Computed properties of Zr2WN (P63/mmc)

Zr2WN was derived from Zr2TiN (P63/mmc; itself made from Zr2AlN by substitution) by replacing Ti by W.

We optimised the atoms and lattice with plane-wave r2SCAN in our DFT code, keeping the symmetry. For comparison we relaxed it with the hybrid HSE06 (our DFT code), PBEsol (our DFT code) and the machine-learned potential PET-OMAD-S.

Computing times, on virtual CPUs of a shared AMD EPYC server
Method | k-points | One run
r2SCAN (our DFT code) | 15×15×3 | 44 s on 1 CPU
r2SCAN (VASP) | 15×15×3 | not given
PBEsol (our DFT code) | 15×15×3 | 27 s on 1 CPU
r2SCAN+D3(BJ)-ATM (our DFT code) | 15×15×3 | 30 s on 1 CPU
MS-PBEl (VASP) | 15×15×3 | not given
HSE06 (our DFT code) | 12×12×3 | 29 s on 8 CPUs
HSEsol (our DFT code) | 12×12×3 | 35 s on 8 CPUs
PET-OMAD-S | n/a | under 1 s on 1 CPU
One run is the wall time to compute the 8-atom cell from scratch, at fixed geometry with those k-points, plus any analysis of its bands, orbitals and charges, which differs between methods.

A machine-learned potential finds that this structure, once disturbed, distorts and gains at least 66 meV per atom. HSE06 tends to make a metal's bands too wide and its moments too large, so a GGA is often nearer to measurement. The density of states is a broadened average over interpolated bands, and can be 20% or more from the value at the Fermi level itself.

The crystal is hexagonal, P63/mmc (No. 194), with a = 3.136 Å, c = 15.017 Å. Its sites are N 2a (0, 0, 0); W 2d (2/3, 1/3, 1/4); Zr 4f (1/3, 2/3, 0.0901).

At 0 K, PBEsol finds it unstable, with imaginary vibration at the zone centre (down to 42i cm⁻¹).

Method | Formation energy (eV/atom) | Volume per atom (Å³) | Density of states at E_F (states/eV per atom) | Highest phonon at Γ (cm⁻¹)
r2SCAN | −0.687 | 15.99 | 0.70 | n/a
HSE06 | −0.618 | 15.83 | 0.54 | n/a
PBEsol | −0.698 | 15.59 | 0.80 | 539
PET-OMAD-S | −0.715 | 15.54 | n/a | 552

It has no band gap in r2SCAN, and the states at the Fermi level are mainly W d and Zr d. It has none in HSE06 or HSEsol either.